Crystal record: Ta4CN3 (Cmm2)

The starting structure is that of TaN (P-6m2), with 1/4 of the N replaced by C in one ordered arrangement.

The geometry is from r2SCAN (our DFT code, 500 eV cutoff) under symmetry constraints. Values from PBEsol (our DFT code) and the machine-learned potential PET-OMat-S follow a separate relaxation.

Computing times, on virtual CPUs of a shared AMD EPYC server
Method | k-points | One run
r2SCAN (our DFT code) | 10×10×8 | 1.9 min on 1 CPU
PBEsol (our DFT code) | 10×10×8 | 82 s on 1 CPU
SCAN+rVV10 (VASP) | 10×10×8 | not given
revTPSS (VASP) | 10×10×8 | not given
HSE06 (our DFT code) | 8×8×7 | 82 s on 4 CPUs
PET-OMat-S | n/a | under 1 s on 1 CPU
One run is the wall time to compute the 8-atom cell from scratch, at fixed geometry with those k-points, plus any analysis of its bands, orbitals and charges, which differs between methods.

The formation energy's elemental references include diamond-cubic C. The resistivity is only the part that phonons cause in a perfect, ordered crystal, by the Boltzmann equation with harmonic phonons and no thermal expansion. In tests, half of 74 compounds measured 1.1 to 2 times r2SCAN's value, or 1.2 to 2.1 times PBEsol's, in part from their defects. A quarter measured more, carbides often several times as much, and a few about a third less than was computed. Spin-orbit coupling is left out, and can matter with Ta: in tests with Ta, W, Re, Ir and Pt, leaving it out put the resistivity 4 to 36% low. The mean over directions is the inverse of the mean conductivity, and is near a polycrystal's value.

The crystal is orthorhombic (Cmm2). Its primitive cell in extended XYZ format, in Å:
8
Lattice="2.874 -2.9617 0 2.874 2.9617 0 0 0 5.1322" pbc="T T T"
C 2.874 0 4.262
N 0 0 4.279
N 2.874 1.487 1.717
N 2.874 -1.487 1.717
Ta 1.437 -1.481 5.126
Ta 4.304 0 2.572
Ta 1.437 1.481 5.126
Ta 1.444 0 2.572

Method | Formation energy (eV/atom) | Volume per atom (Å³) | Resistivity from phonons at 300 K (mean over directions), in μΩ cm | Bulk modulus (GPa)
r2SCAN | −1.100 | 10.92 | 25.2 | n/a
PBEsol | −1.095 | 10.77 | 20.4 | 347
PET-OMat-S | −1.028 | 11.08 | n/a | 329

It has no band gap in r2SCAN, and the states at the Fermi level are mainly Ta d. It has none in HSE06 either.

At 0 K, r2SCAN finds no imaginary vibration in a supercell of 144 atoms.